Relaxed structures: LaYPd4Al2

In LaYPd4Al2, every La atom was replaced by Ca or Lu. Each began in the structure of LaYPd4Al2, and the atoms and the lattice relaxed within its symmetry.

LuYPd4Al2 (P-6m2), relaxed in PBEsol:
{"group": "P-6m2", "cell": {"a": 4.309, "c": 8.937}, "sites": [["Al", "2h", "1/3", "2/3", 0.2461], ["Lu", "1e", "2/3", "1/3", 0], ["Pd", "2g", 0, 0, 0.1653], ["Pd", "2i", "2/3", "1/3", 0.3267], ["Y", "1b", 0, 0, 0.5]]}
